Relaxed structures: CuAlSe2

In CuAlSe2, every Se atom was replaced by S or Te. Each began in the structure of CuAlSe2, and the atoms and the lattice relaxed within its symmetry.

CuAlTe2 (I-42d), relaxed in PBE (VASP):
{"group": "I-42d", "cell": {"a": 6.096, "c": 12.111}, "sites": [["Al", "4b", 0, 0, 0.5], ["Cu", "4a", 0, 0, 0], ["Te", "8d", 0.2414, 0.25, 0.125]]}

CuAlS2 (I-42d), held on the lattice of CuAlSe2, relaxed in PBE (VASP):
{"group": "I-42d", "cell": {"a": 5.652, "c": 11.157}, "sites": [["Al", "4b", 0, 0, 0.5], ["Cu", "4a", 0, 0, 0], ["S", "8d", 0.2323, 0.25, 0.625]]}
